Monoclinic Lu2OS2 from first principles

Lu2OS2 was built from Y2OS2 (P21/c) by replacing Y by Lu.

VASP relaxed the cell in HSE06, with PBE PAW potentials (O, S, Lu), a 520 eV cutoff, Gaussian smearing of 0.02 eV, 25% exact exchange screened at 0.2 1/Å, and energies, forces and stresses corrected to twice the k-points along each axis by r2SCAN's change. A copy was also relaxed with r2SCAN (VASP) and the machine-learned potential SevenNet-0.

Computing times, on virtual CPUs of a shared Intel Xeon server
Method | k-points | One run
HSE06 (VASP) | 2×2×2 | 38 min on 16 CPUs
r2SCAN (VASP) | 3×3×3 | 6 min on 16 CPUs
mTASK (VASP) | 3×3×3 | 28 min on 6 CPUs
PBE0 (VASP) | 2×2×2 | 20 min on 16 CPUs
SevenNet-0 | n/a | under 1 s on 1 CPU
One run is the wall time to compute the 20-atom cell from scratch, at fixed geometry with those k-points, plus any analysis of its bands, orbitals and charges, which differs between methods. Semilocal runs correct the energies, forces and stresses of HSE06 (VASP) for a coarse k-mesh, and a single run's time leaves them out.

The formation energy's elemental references include the S8 molecule. The HSE06 k-mesh is coarse, which can put its gap about 0.1 eV off.

The crystal is monoclinic (P21/c). Its primitive cell in POSCAR format:
Lu2OS2
1.0
8.148 0 0.0115
0 6.756 0
-1.1221 0 6.6691
O S Lu
4 8 8
Direct
0.1169 0.5869 0.1501
0.8831 0.4131 0.8499
0.8831 0.0869 0.3499
0.1169 0.9131 0.6501
0.1816 0.1304 0.0826
0.8184 0.8696 0.9174
0.8184 0.6304 0.4174
0.1816 0.3696 0.5826
0.426 0.7226 0.969
0.574 0.2774 0.031
0.574 0.2226 0.531
0.426 0.7774 0.469
0.0753 0.6463 0.8247
0.9247 0.3537 0.1753
0.9247 0.1463 0.6753
0.0753 0.8537 0.3247
0.361 0.0542 0.7518
0.639 0.9458 0.2482
0.639 0.5542 0.7482
0.361 0.4458 0.2518

Method | Band gap (eV) | Formation energy (eV/atom) | Volume per atom (Å³) | Bulk modulus (GPa)
HSE06 | 3.81 | −2.758 | 18.36 | n/a
r2SCAN | 3.14 | −2.879 | 18.23 | n/a
SevenNet-0 | n/a | −2.649 | 18.20 | 90

In HSE06 the valence edge is mainly S p.

At 0 K, SevenNet-0 finds no imaginary vibration in a supercell of 80 atoms.